Relaxed structures: Ge2SiN4

In Ge2SiN4, every Ge atom was replaced by Zr, Hf or Pb. Each began in the structure of Ge2SiN4, and the atoms and the lattice relaxed within its symmetry.

Pb2SiN4 (Cc), relaxed in PBE (Quantum ESPRESSO):
{"group": "Cc", "cell": {"a": 7.203, "b": 10.966, "c": 6.103, "beta": 125.8}, "sites": [["N", "4a", 0.0787, 0.0055, 0.5729], ["N", "4a", 0.1836, 0.2499, 0.4103], ["N", "4a", 0.2014, 0.2207, 0.9361], ["N", "4a", 0.4999, 0.0293, 0.1291], ["Pb", "4a", 0.0006, 0.3395, 0.0093], ["Pb", "4a", 0.3281, 0.3547, 0.7769], ["Si", "4a", 0.2077, 0.0634, 0.9153]]}

Zr2SiN4 (Cc), held on the lattice of Ge2SiN4, relaxed in PBE (Quantum ESPRESSO):
{"group": "Cc", "cell": {"a": 6.787, "b": 9.526, "c": 5.835, "beta": 125.44}, "sites": [["N", "4a", 0.0516, 0.0059, 0.5936], ["N", "4a", 0.0593, 0.4392, 0.0664], ["N", "4a", 0.145, 0.2128, 0.4084], ["N", "4a", 0.3205, 0.1876, 0.0388], ["Si", "4a", 0.253, 0.0251, 0.4657], ["Zr", "4a", 0.2324, 0.3627, 0.7542], ["Zr", "4a", 0.4382, 0.2964, 0.4228]]}
